Relaxed structures: CrFe5Al4

One point defect at a time was put into CrFe5Al4: Al vacancy (8-fold site); Fe vacancy (site 1 of 3). The perfect cell has 40 atoms. Its lattice was held, and the atoms relaxed.

A neutral Al vacancy (8-fold site) in CrFe5Al4 (P4/mmm), 40-atom cell, spin-polarized, relaxed in PBEsol:
{"group": "I4mm", "cell": {"a": 5.622, "c": 28.523}, "sites": [["Al", "2a", 0, 0, 0.0972], ["Al", "2a", 0, 0, 0.306], ["Al", "2a", 0, 0, 0.3995], ["Al", "2a", 0, 0, 0.6023], ["Al", "2a", 0, 0, 0.7004], ["Al", "2a", 0, 0, 0.7974], ["Al", "2a", 0, 0, 0.9001], ["Al", "4b", 0, 0.5, 0.0997], ["Al", "4b", 0, 0.5, 0.1991], ["Al", "4b", 0, 0.5, 0.3013], ["Al", "4b", 0, 0.5, 0.3995], ["Cr", "2a", 0, 0, 0.4998], ["Cr", "2a", 0, 0, 0.9996], ["Cr", "4b", 0, 0.5, 0.4998], ["Fe", "8c", 0.2245, 0.2245, 0.2473], ["Fe", "8c", 0.2353, 0.2353, 0.1518], ["Fe", "8c", 0.246, 0.246, 0.8503], ["Fe", "8c", 0.248, 0.248, 0.547], ["Fe", "8c", 0.2497, 0.2497, 0.4533]]}

A neutral Fe vacancy (site 1 of 3) in CrFe5Al4 (P4/mmm), 40-atom cell, spin-polarized, relaxed in PBEsol:
{"group": "I4/mmm", "cell": {"a": 5.622, "c": 28.523}, "sites": [["Al", "16m", 0.2468, 0.2468, 0.4502], ["Al", "16m", 0.2484, 0.2484, 0.1499], ["Cr", "8f", 0.25, 0.25, 0.25], ["Fe", "2a", 0, 0, 0], ["Fe", "4c", 0, 0.5, 0], ["Fe", "4e", 0, 0, 0.0999], ["Fe", "4e", 0, 0, 0.2035], ["Fe", "4e", 0, 0, 0.2966], ["Fe", "4e", 0, 0, 0.3973], ["Fe", "8g", 0, 0.5, 0.0993], ["Fe", "8g", 0, 0.5, 0.2034]]}
